Relaxed structures: In2GaSb3

Superlattices of In2GaSb3 and Al2GaSb3 were built with (100) interfaces. Each has n planes of In and then n of Al, and n was varied. Indices refer to the conventional cell of the ordered crystal (I-4m2). On the cubic axes of the simpler crystal in which Ga and In aren't told apart, (100) is of the type {110}. Each stands free: its atoms and lattice relaxed, so the two kinds of layer share one in-plane lattice. The two pure crystals are given unstrained, in the same structure.

Al2GaSb3 (I-4m2), relaxed in PBE (VASP):
{"group": "I-4m2", "cell": {"a": 4.409, "c": 18.629}, "sites": [["Al", "4e", 0, 0, 0.3335], ["Ga", "2a", 0, 0, 0], ["Sb", "2d", 0, 0.5, 0.75], ["Sb", "4f", 0, 0.5, 0.0832]]}
